Computed properties of Pb3CdSe4 (C2/m)

Pb3CdSe4 was derived from Pb3CdTe4 (C2/m; itself made from PbTe by substitution) by replacing Te by Se.

Method
VASP relaxed the cell in r2SCAN, with PBE PAW potentials (Se, Cd, Pb_d), a 450 eV cutoff, Gaussian smearing of 0.02 eV. That geometry also served for the hybrid HSE06@PBE (GPAW). A copy was also relaxed with PBEsol (VASP).

Computing times, on virtual CPUs of a shared server
Method | k-points | One run
r2SCAN (VASP) | 6×6×3 | not given
r2SCAN (GPAW) | 6×6×3 | 19 min on 8 CPUs
PBEsol (VASP) | 6×6×3 | not given
GLLB-SC (GPAW) | 6×6×3 | 3.2 min on 2 CPUs
HSE06@PBE (GPAW) | 3×3×2 | 2.9 min on 2 CPUs
One run is the wall time to compute the 8-atom cell from scratch, at fixed geometry with those k-points, plus any analysis of its bands, orbitals and charges, which differs between methods.

The HSE06@PBE k-mesh misses a band edge, which was reached by a step of 0.49 eV along the r2SCAN bands. Spin-orbit coupling is left out of the properties listed below, though the crystal holds Pb.

Structure
The crystal is monoclinic, C2/m (No. 12), with a = 14.180 Å, b = 4.282 Å, c = 7.448 Å, β = 100.1°. Its sites are Cd 2a (0, 0, 0); Se 4i (0.3853, 0, 0.112), 4i (0.1220, 0, 0.357); Pb 4i (0.7508, 0, 0.245), 2d (0, 1/2, 1/2). Cd has 6 Se at 2.90 Å; Pb has 6 Se at 3.00 to 3.19 Å.

Stability
At 0 K, the machine-learned potential MACE-MPA-0 finds no imaginary vibration in a supercell of 64 atoms.

Properties
Method | Band gap (eV) | Formation energy (eV/atom) | Volume per atom (Å³) | Harmonic-mean hole mass (m_e)
r2SCAN | 1.11 | −0.663 | 27.82 | 0.21
HSE06@PBE | 1.24 | n/a | n/a | n/a
PBEsol | 0.61 | −0.513 | 26.85 | 0.18

In r2SCAN the gap is indirect; the valence edge is mainly Se p and Pb s; the conduction edge is mainly Pb p and Se s.